Relaxed structures: CrFePt6

In CrFePt6, one Fe atom in 4 was replaced by Mn, Zn or Ru. All runs used one cell of 32 atoms, in which the atoms and the lattice relaxed.

CrFePt6 (P4/mmm), spin-polarized, relaxed in r2SCAN (VASP):
{"group": "P4/mmm", "cell": {"a": 3.895, "c": 7.801}, "sites": [["Cr", "1a", 0, 0, 0], ["Fe", "1b", 0, 0, 0.5], ["Pt", "1c", 0.5, 0.5, 0], ["Pt", "1d", 0.5, 0.5, 0.5], ["Pt", "4i", 0, 0.5, 0.2531]]}

Mn substituting for Fe in CrFePt6 (P4/mmm), 1 in 4, spin-polarized, relaxed in r2SCAN (VASP):
{"group": "I4/mmm", "cell": {"a": 7.802, "c": 15.579}, "sites": [["Cr", "4d", 0, 0.5, 0.25], ["Cr", "4e", 0, 0, 0.2491], ["Fe", "2b", 0, 0, 0.5], ["Fe", "4c", 0, 0.5, 0], ["Mn", "2a", 0, 0, 0], ["Pt", "8f", 0.25, 0.25, 0.25], ["Pt", "8h", 0.248, 0.248, 0.5], ["Pt", "16n", 0, 0.2494, 0.376], ["Pt", "16n", 0, 0.2519, 0.1242]]}

Mn substituting for Fe in CrFePt6 (P4/mmm), 1 in 4, spin-polarized, relaxed in PBEsol (VASP):
{"group": "I4/mmm", "cell": {"a": 7.732, "c": 15.416}, "sites": [["Cr", "4d", 0, 0.5, 0.25], ["Cr", "4e", 0, 0, 0.2493], ["Fe", "2b", 0, 0, 0.5], ["Fe", "4c", 0, 0.5, 0], ["Mn", "2a", 0, 0, 0], ["Pt", "8f", 0.25, 0.25, 0.25], ["Pt", "8h", 0.2483, 0.2483, 0.5], ["Pt", "16n", 0, 0.2496, 0.375], ["Pt", "16n", 0, 0.2512, 0.1251]]}

Zn substituting for Fe in CrFePt6 (P4/mmm), 1 in 4, spin-polarized, relaxed in r2SCAN (VASP):
{"group": "I4/mmm", "cell": {"a": 7.794, "c": 15.582}, "sites": [["Cr", "4d", 0, 0.5, 0.25], ["Cr", "4e", 0, 0, 0.2495], ["Fe", "2b", 0, 0, 0.5], ["Fe", "4c", 0, 0.5, 0], ["Pt", "8f", 0.25, 0.25, 0.25], ["Pt", "8h", 0.2485, 0.2485, 0.5], ["Pt", "16n", 0, 0.2496, 0.3761], ["Pt", "16n", 0, 0.2519, 0.1245], ["Zn", "2a", 0, 0, 0]]}

Zn substituting for Fe in CrFePt6 (P4/mmm), 1 in 4, spin-polarized, relaxed in PBEsol (VASP):
{"group": "I4/mmm", "cell": {"a": 7.727, "c": 15.419}, "sites": [["Cr", "4d", 0, 0.5, 0.25], ["Cr", "4e", 0, 0, 0.2495], ["Fe", "2b", 0, 0, 0.5], ["Fe", "4c", 0, 0.5, 0], ["Pt", "8f", 0.25, 0.25, 0.25], ["Pt", "8h", 0.2481, 0.2481, 0.5], ["Pt", "16n", 0, 0.2496, 0.3749], ["Pt", "16n", 0, 0.2521, 0.1258], ["Zn", "2a", 0, 0, 0]]}

Ru substituting for Fe in CrFePt6 (P4/mmm), 1 in 4, spin-polarized, relaxed in r2SCAN (VASP):
{"group": "I4/mmm", "cell": {"a": 7.806, "c": 15.626}, "sites": [["Cr", "4d", 0, 0.5, 0.25], ["Cr", "4e", 0, 0, 0.2498], ["Fe", "2b", 0, 0, 0.5], ["Fe", "4c", 0, 0.5, 0], ["Pt", "8f", 0.25, 0.25, 0.25], ["Pt", "8h", 0.2484, 0.2484, 0.5], ["Pt", "16n", 0, 0.2494, 0.3761], ["Pt", "16n", 0, 0.2513, 0.1239], ["Ru", "2a", 0, 0, 0]]}

Ru substituting for Fe in CrFePt6 (P4/mmm), 1 in 4, spin-polarized, relaxed in PBEsol (VASP) (doubtful):
{"group": "I4/mmm", "cell": {"a": 7.722, "c": 15.461}, "sites": [["Cr", "4d", 0, 0.5, 0.25], ["Cr", "4e", 0, 0, 0.2498], ["Fe", "2b", 0, 0, 0.5], ["Fe", "4c", 0, 0.5, 0], ["Pt", "8f", 0.25, 0.25, 0.25], ["Pt", "8h", 0.2498, 0.2498, 0.5], ["Pt", "16n", 0, 0.249, 0.3754], ["Pt", "16n", 0, 0.2516, 0.1254], ["Ru", "2a", 0, 0, 0]]}
